Computed properties of TiRuCoCu (Pmmm)

This crystal was modelled from TiRhCoCu (Pmmm) by replacing Rh by Ru.

We optimised the atoms and lattice with plane-wave PBEsol in VASP, keeping the symmetry. We then ran MS2 (GPAW) on the result. For comparison we relaxed it with the machine-learned potential MACE-MPA-0.

Computing times, on virtual CPUs of a shared Intel Xeon server
Method | k-points | One run
PBEsol (VASP) | 10×10×10 | not given
MS2 (GPAW) | 10×10×10 | 8 min on 8 CPUs
mBEEF (VASP) | 10×10×10 | not given
MACE-MPA-0 | n/a | under 1 s on 1 CPU
PBEsol+DMFT (w2dynamics) | 14×12×12 | not given
One run is the wall time to compute the 4-atom cell from scratch, at fixed geometry with those k-points, plus any analysis of its bands, orbitals and charges, which differs between methods. DMFT's k-points and times are for primitive cells, which can have fewer atoms, and one run covers its bands and all the iterations of its loop.

The anisotropy is the energy with the spins across an axis, as a mean over such directions, less that with them along it. Here that axis is the orthorhombic axis of 3.79 Å. It is the spin-orbit part alone, with no dipolar or shape energy, for a perfectly ordered crystal at 0 K, from the magnetic force theorem on a finer k-mesh than the one listed (in the first method, 18×18×17). In tests on 17 metals, PBEsol gave the measured sign for 16, but came within a factor of two for only 10. Bulk TiRuCoCu was computed with parallel spins. At its relaxed geometry under PBEsol, the lower of two antiparallel starts ends about 30 meV per magnetic atom higher, and no other order was tried.

Property | PBEsol | MACE-MPA-0 | MS2
Formation energy (eV/atom) | −0.212 | −0.215 | n/a
Spin moment per atom (μB) | 0.33 | n/a | 0.37
Volume per atom (Å³) | 12.39 | 12.96 | n/a
Magnetocrystalline anisotropy (positive for an easy axis), in meV/atom | 0.001 | n/a | n/a

It has no band gap in PBEsol, and the states at the Fermi level are mainly Co d and Ru d. Dynamical mean-field theory (PBEsol+DMFT in w2dynamics; U = 7.3 eV and J = 0.88 eV on Co d; U = 4.7 eV and J = 0.62 eV on Ru d; U = 3.7 eV and J = 0.57 eV on Ti d) describes the paramagnet at 600 K. Such results depend on U and J. The paramagnet is a Fermi liquid. It has a mass enhancement of 1.8 and no large unscreened d moment.

At 0 K, MACE-MPA-0 finds no imaginary vibration in a supercell of 64 atoms.

The crystal is orthorhombic (Pmmm). Its primitive cell in extended XYZ format, in Å:
4
Lattice="3.5476 0 0 0 3.6887 0 0 0 3.7882" pbc="T T T"
Ti 0 0 0
Co 1.774 0 1.894
Cu 0 1.844 1.894
Ru 1.774 1.844 0